Relaxed structures: VSeBr

Hydrostatic pressure was applied to VSeBr. The atoms and the lattice relaxed at each pressure.

VSeBr (P21/m), spin-polarized, relaxed in HSE06+D3 (VASP):
{"group": "P2_1/m", "cell": {"a": 6.134, "b": 3.638, "c": 6.329, "beta": 90.07}, "sites": [["Br", "2e", 0.4175, 0.25, 0.7808], ["Se", "2e", 0.0875, 0.25, 0.249], ["V", "2e", 0.2053, 0.75, 0.0027]]}

VSeBr (P21/m), spin-polarized, relaxed in r2SCAN+D3(BJ) (our DFT code):
{"group": "P2_1/m", "cell": {"a": 6.139, "b": 3.637, "c": 6.167, "beta": 90.32}, "sites": [["Br", "2e", 0.2278, 0.25, 0.4192], ["Se", "2e", 0.2549, 0.75, 0.9138], ["V", "2e", 0.0018, 0.25, 0.7934]]}

VSeBr (P21/m), at 2 GPa, spin-polarized, relaxed in HSE06+D3 (VASP):
{"group": "P2_1/m", "cell": {"a": 5.998, "b": 3.601, "c": 6.068, "beta": 90.3}, "sites": [["Br", "2e", 0.2314, 0.25, 0.4198], ["Se", "2e", 0.2624, 0.75, 0.913], ["V", "2e", 0.0022, 0.25, 0.7941]]}

VSeBr (P21/m), at 2 GPa, spin-polarized, relaxed in rVV10 (our DFT code) (doubtful):
{"group": "P2_1/m", "cell": {"a": 6.032, "b": 3.396, "c": 6.121, "beta": 90.29}, "sites": [["Br", "2e", 0.418, 0.75, 0.2299], ["Se", "2e", 0.0873, 0.75, 0.7195], ["V", "2e", 0.1858, 0.25, 0.9912]]}

VSeBr (P21/m), at 2 GPa, spin-polarized, relaxed in r2SCAN+D3(BJ) (our DFT code):
{"group": "P2_1/m", "cell": {"a": 5.917, "b": 3.604, "c": 6.104, "beta": 90.48}, "sites": [["Br", "2e", 0.2363, 0.25, 0.4204], ["Se", "2e", 0.2641, 0.75, 0.9137], ["V", "2e", 0.0018, 0.25, 0.7926]]}

VSeBr (P21/m), at 4 GPa, spin-polarized, relaxed in HSE06+D3 (VASP):
{"group": "P2_1/m", "cell": {"a": 5.834, "b": 3.57, "c": 6.014, "beta": 90.45}, "sites": [["Br", "2e", 0.2377, 0.25, 0.4208], ["Se", "2e", 0.2695, 0.75, 0.9127], ["V", "2e", 0.0019, 0.25, 0.7936]]}

VSeBr (P21/m), at 4 GPa, spin-polarized, relaxed in rVV10 (our DFT code) (doubtful):
{"group": "P2_1/m", "cell": {"a": 5.981, "b": 3.367, "c": 6.01, "beta": 90.18}, "sites": [["Br", "2e", 0.4189, 0.75, 0.2341], ["Se", "2e", 0.0879, 0.75, 0.7145], ["V", "2e", 0.1865, 0.25, 0.9913]]}

VSeBr (P21/m), at 4 GPa, spin-polarized, relaxed in r2SCAN+D3(BJ) (our DFT code):
{"group": "P2_1/m", "cell": {"a": 5.787, "b": 3.574, "c": 6.05, "beta": 90.58}, "sites": [["Br", "2e", 0.2414, 0.25, 0.4213], ["Se", "2e", 0.2698, 0.75, 0.9135], ["V", "2e", 0.0016, 0.25, 0.792]]}

VSeBr (P21/m), at 4 GPa, spin-polarized, relaxed in LDA (Quantum ESPRESSO) (doubtful):
{"group": "P2_1/m", "cell": {"a": 5.778, "b": 3.247, "c": 5.835, "beta": 90.15}, "sites": [["Br", "2e", 0.421, 0.25, 0.7671], ["Se", "2e", 0.0851, 0.25, 0.2902], ["V", "2e", 0.1891, 0.75, 0.0098]]}

VSeBr (P21/m), at 6 GPa, spin-polarized, relaxed in HSE06+D3 (VASP):
{"group": "P2_1/m", "cell": {"a": 5.724, "b": 3.542, "c": 5.966, "beta": 90.54}, "sites": [["Br", "2e", 0.2421, 0.25, 0.4217], ["Se", "2e", 0.2745, 0.75, 0.9124], ["V", "2e", 0.0015, 0.25, 0.7932]]}

VSeBr (P21/m), at 6 GPa, spin-polarized, relaxed in rVV10 (our DFT code) (doubtful):
{"group": "P2_1/m", "cell": {"a": 5.927, "b": 3.342, "c": 5.936, "beta": 90.11}, "sites": [["Br", "2e", 0.2372, 0.25, 0.4197], ["Se", "2e", 0.2893, 0.75, 0.9117], ["V", "2e", 0.0085, 0.25, 0.8129]]}

VSeBr (P21/m), at 6 GPa, spin-polarized, relaxed in r2SCAN+D3(BJ) (our DFT code):
{"group": "P2_1/m", "cell": {"a": 5.694, "b": 3.547, "c": 6.002, "beta": 90.66}, "sites": [["Br", "2e", 0.245, 0.25, 0.422], ["Se", "2e", 0.2741, 0.75, 0.9133], ["V", "2e", 0.0015, 0.25, 0.7916]]}
